Tetragonal ScRuNiGe2 from first principles

ScRuNiGe2 was built from ScCoNiGe2 (I-4m2) by replacing Co by Ru.

We optimised the atoms and lattice with plane-wave PBEsol in VASP, keeping the symmetry. For comparison we relaxed it with the machine-learned potential SevenNet-0.

Computing times, on virtual CPUs of a shared Intel Xeon server
Method | k-points | One run
PBEsol (VASP) | 10×10×10 | not given
OFR2 (VASP) | 10×10×10 | not given
r2SCAN (GPAW) | 10×10×10 | 13 min on 6 CPUs
SevenNet-0 | n/a | under 1 s on 1 CPU
One run is the wall time to compute the 5-atom cell from scratch, at fixed geometry with those k-points, plus any analysis of its bands, orbitals and charges, which differs between methods.

The properties listed below are for a state with no moment on Ni. The density of states is a broadened average over interpolated bands, and can be 20% or more from the value at the Fermi level itself.

The crystal is tetragonal (I-4m2). Its primitive cell in extended XYZ format, in Å:
5
Lattice="0 -3.8942 0 -3.8942 0 0 1.9471 -1.9471 -5.1222" pbc="T T T"
Sc 0 0 0
Ru 0 -1.947 -2.561
Ni -1.947 -3.894 -2.561
Ge -1.947 -1.947 -1.215
Ge 0 -3.894 -3.908

Property | Method and value
Formation energy (eV/atom) | PBEsol gives −0.567, SevenNet-0 gives −0.612
Volume per atom (Å³) | PBEsol gives 15.54, SevenNet-0 gives 16.11
Bulk modulus (GPa) | SevenNet-0 gives 128
Density of states at E_F (states/eV per atom) | PBEsol gives 0.52

It has no band gap in PBEsol, and the states at the Fermi level are mainly Ru d and Sc d.

At 0 K, SevenNet-0 finds no imaginary vibration in a supercell of 40 atoms.